Trigonal Sc4Ga3AlN8 from first principles

Sc4Ga3AlN8 was built from In4Ga3AlN8 (P3m1; itself made from InN by substitution) by replacing In by Sc.

Method
We optimised the atoms and lattice with plane-wave PBEsol in VASP, keeping the symmetry. For comparison we relaxed it with the machine-learned potential PET-OMat-S.

Computing times, on virtual CPUs of a shared Intel Xeon server
Method | k-points | One run
PBEsol (VASP) | 10×10×2 | 3.1 min on 2 CPUs
PET-OMat-S | n/a | under 1 s on 1 CPU
One run is the wall time to compute the 16-atom cell from scratch, at fixed geometry with those k-points, plus any analysis of its bands, orbitals and charges, which differs between methods.

Properties
Property | PBEsol | PET-OMat-S
Band gap (eV) | 2.33 | n/a
Formation energy (eV/atom) | −1.254 | −1.177
Volume per atom (Å³) | 12.65 | 13.04
Bulk modulus (GPa) | n/a | 149
Harmonic-mean electron mass (m_e) | 0.292 | n/a
Harmonic-mean hole mass (m_e) | 3.48 | n/a

In PBEsol the gap is nearly direct; the valence edge is mainly N p; the conduction edge is mainly N s and Ga s.

Stability
At 0 K, PET-OMat-S finds no imaginary vibration in a supercell of 64 atoms.

Structure
The crystal is trigonal (P3m1). Its primitive cell in extended XYZ format, in Å:
16
Lattice="0 -2.8729 1.6587 0 2.8729 1.6587 -21.2307 0 0" pbc="T T T"
N -4.885 -0.958 1.659
N -2.343 0.958 1.659
N -9.835 -0.958 1.659
N -7.29 0.958 1.659
N -15.12 -0.958 1.659
N -12.345 0.958 1.659
N -20.733 -0.958 1.659
N -17.927 0.958 1.659
Al -5.387 0.958 1.659
Ga -2.923 -0.958 1.659
Ga -7.869 -0.958 1.659
Ga -10.403 0.958 1.659
Sc -0.216 0.958 1.659
Sc -13.017 -0.958 1.659
Sc -18.632 -0.958 1.659
Sc -15.827 0.958 1.659

Sc has 4 N at 2.03 to 2.13 Å; Al has 4 N at 1.90 to 1.98 Å; Ga has 4 N at 1.94 to 2.00 Å.